Relaxed structures: TaNb3As2P2

In TaNb3As2P2, every P atom was replaced by Sb or Bi. Each began in the structure of TaNb3As2P2, and the atoms and the lattice relaxed within its symmetry.

TaNb3As2Sb2 (Cm), relaxed in PBE:
{"group": "Cm", "cell": {"a": 12.485, "b": 3.588, "c": 7.27, "beta": 106.49}, "sites": [["As", "2a", 0.1679, 0.5, 0.5796], ["As", "2a", 0.4168, 0.5, 0.4616], ["Nb", "2a", 0.0014, 0.5, 0.7312], ["Nb", "2a", 0.2433, 0, 0.8513], ["Nb", "2a", 0.4977, 0, 0.2706], ["Sb", "2a", 0.1686, 0.5, 0.0866], ["Sb", "2a", 0.4206, 0.5, 0.9603], ["Ta", "2a", 0.2533, 0, 0.3934]]}

TaNb3As2Bi2 (Cm), relaxed in PBE:
{"group": "Cm", "cell": {"a": 12.577, "b": 3.637, "c": 7.427, "beta": 106.24}, "sites": [["As", "2a", 0.1678, 0.5, 0.5764], ["As", "2a", 0.4168, 0.5, 0.4646], ["Bi", "2a", 0.1696, 0.5, 0.0881], ["Bi", "2a", 0.4214, 0.5, 0.9616], ["Nb", "2a", 0.0024, 0.5, 0.7231], ["Nb", "2a", 0.2393, 0, 0.837], ["Nb", "2a", 0.4967, 0, 0.2815], ["Ta", "2a", 0.2555, 0, 0.4025]]}
